Relaxed structures: Nb3Sb

A uniaxial stress strained Nb3Sb along [110]. Positive strain is tensile. The atoms and the rest of the lattice relaxed, so that the only stress is the imposed one.

Nb3Sb (Pm-3n), -1% uniaxial strain along [110], relaxed in PBE (GPAW):
{"group": "Cccm", "cell": {"a": 7.399, "b": 7.505, "c": 5.296}, "sites": [["Nb", "4b", 0, 0.5, 0.25], ["Nb", "8l", 0.1258, 0.1245, 0.5], ["Sb", "4e", 0.25, 0.25, 0]]}

Nb3Sb (Pm-3n), +1% uniaxial strain along [110], relaxed in PBE (GPAW):
{"group": "Cccm", "cell": {"a": 7.444, "b": 7.548, "c": 5.274}, "sites": [["Nb", "4b", 0, 0.5, 0.25], ["Nb", "8l", 0.1254, 0.1243, 0.5], ["Sb", "4e", 0.25, 0.25, 0]]}

Nb3Sb (Pm-3n), +2% uniaxial strain along [110], relaxed in PBE (GPAW):
{"group": "Cccm", "cell": {"a": 7.415, "b": 7.623, "c": 5.266}, "sites": [["Nb", "4b", 0, 0.5, 0.25], ["Nb", "8l", 0.1261, 0.1235, 0.5], ["Sb", "4e", 0.25, 0.25, 0]]}

Nb3Sb (Pm-3n), +2% uniaxial strain along [110], other dimensions held, relaxed in PBE (GPAW):
{"group": "Cccm", "cell": {"a": 7.474, "b": 7.623, "c": 5.285}, "sites": [["Nb", "4b", 0, 0.5, 0.25], ["Nb", "8l", 0.1257, 0.1239, 0.5], ["Sb", "4e", 0.25, 0.25, 0]]}
